Sc3InGa2N6 (Cm)

The starting structure is that of ScN (Fm-3m), with 1/6 of the Sc replaced by In and 1/3 of the Sc replaced by Ga in one ordered arrangement.

We optimised the atoms and lattice with plane-wave PBEsol, keeping the symmetry. We then ran the hybrid HSE06+D3(BJ) on the result. For comparison we relaxed it with the machine-learned potential MACE-MPA-0.

Computing times, on virtual CPUs of a shared Intel Xeon (Granite Rapids) server
Method | k-points | One run
PBEsol | 8×5×8 | 3.2 min on 1 CPU
r2SCAN+rVV10 | 8×5×8 | 4.7 min on 1 CPU
HSE06+D3(BJ) | 5×3×5 | 8.5 min on 1 CPU
MACE-MPA-0 | n/a | under 1 s on 1 CPU
One run is the wall time to compute the 12-atom cell from scratch, at fixed geometry with those k-points, plus any analysis of its bands, orbitals and charges, which differs between methods.

The HSE06+D3(BJ) k-mesh misses a band edge, which was reached by a step of 0.09 eV along the PBEsol bands.

Band gap (eV): PBEsol gives 1.34, HSE06+D3(BJ) gives 2.56
Formation energy (eV/atom): PBEsol gives −1.016, MACE-MPA-0 gives −0.939
Volume per atom (Å³): PBEsol gives 10.80, MACE-MPA-0 gives 11.08
Bulk modulus (GPa): MACE-MPA-0 gives 195
Harmonic-mean electron mass (m_e): PBEsol gives 0.459

In PBEsol the gap is indirect; the valence edge is mainly N p; the conduction edge is mainly Sc d.

At 0 K, MACE-MPA-0 finds no imaginary vibration in a supercell of 48 atoms.

The crystal is monoclinic (Cm). Its primitive cell in POSCAR format:
Sc3InGa2N6
1.0
-3.1496 0 0
0 1.8206 -5.1034
1.5748 -8.0603 0
N Sc Ga In
6 3 2 1
Direct
0.9236 0.5967 0.8471
0.4261 0.0947 0.8521
0.2453 0.2529 0.4906
0.0793 0.4123 0.1585
0.7483 0.7369 0.4965
0.5802 0.9107 0.1604
0.3369 0.6687 0.6738
0.1618 0.826 0.3236
0.6627 0.3295 0.3254
0.0024 0.0047 0.0049
0.5005 0.501 0.0009
0.8331 0.1658 0.6662